Crystal record: La3Fe2Ge2 (Immm)

La3Fe2Ge2 was modelled from La3Ni2Ge2 (Immm) by replacing Ni by Fe.

Method
r2SCAN: meta-GGA DFT (our DFT code), gave the structure
HSE06: hybrid DFT (our DFT code), relaxed for itself
PBEsol: plane-wave DFT (our DFT code), relaxed for itself
HSE03+SOC: hybrid DFT (our DFT code), relaxed for itself

Computing times, on virtual CPUs of a shared AMD EPYC server
Method | k-points | One run
r2SCAN (our DFT code) | 9×9×9 | 2.1 min on 1 CPU
r2SCAN (VASP) | 9×9×9 | not given
PBEsol (our DFT code) | 9×9×9 | 74 s on 1 CPU
r2SCAN+rVV10 (our DFT code) | 9×9×9 | 92 s on 1 CPU
HSE06 (our DFT code) | 7×7×7 | 40 s on 8 CPUs
HSE03+SOC (our DFT code) | 7×7×7 | 14 min on 16 CPUs
One run is the wall time to compute the 7-atom cell from scratch, at fixed geometry with those k-points, plus any analysis of its bands, orbitals and charges, which differs between methods.

The properties listed below are for a state with no moment on Fe. HSE06 tends to make a metal's bands too wide and its moments too large, so a GGA is often nearer to measurement. HSE03+SOC tends to make a metal's bands too wide and its moments too large, so a GGA is often nearer to measurement. HSE03 is the screened hybrid HSE with about the range that was first printed for it, which is shorter than HSE06's. The density of states is a broadened average over interpolated bands, and can be 20% or more from the value at the Fermi level itself.

Structure
The crystal is orthorhombic (Immm). Its primitive cell in fractional coordinates:
a, b, c = 4.256, 4.51, 9.057 Å; α, β, γ = 104.42°, 103.59°, 90°
Fe 0.559 0.559 0.1181
Fe 0.441 0.441 0.8819
Ge 0.129 0.629 0.2579
Ge 0.871 0.371 0.7421
La 0 0 0
La 0.3216 0.8216 0.6432
La 0.6784 0.1784 0.3568

Stability
At 0 K, PBEsol finds no imaginary vibration at the zone centre.

Properties
Property | Method and value
Formation energy (eV/atom) | r2SCAN gives −0.302, HSE06 gives −0.030, PBEsol gives −0.439
Volume per atom (Å³) | r2SCAN gives 23.34, HSE06 gives 23.19, PBEsol gives 22.42, HSE03+SOC gives 23.24
Bulk modulus (GPa) | PBEsol gives 79
Density of states at E_F (states/eV per atom) | r2SCAN gives 0.75, HSE06 gives 0.46, PBEsol gives 0.88, HSE03+SOC gives 0.51
Shear modulus (GPa) | PBEsol gives 29
Debye temperature from elasticity (K) | PBEsol gives 239
Highest phonon at Γ (cm⁻¹) | HSE06 gives 326, PBEsol gives 345

It has no band gap in r2SCAN. It has none in HSE06 or HSE03+SOC either.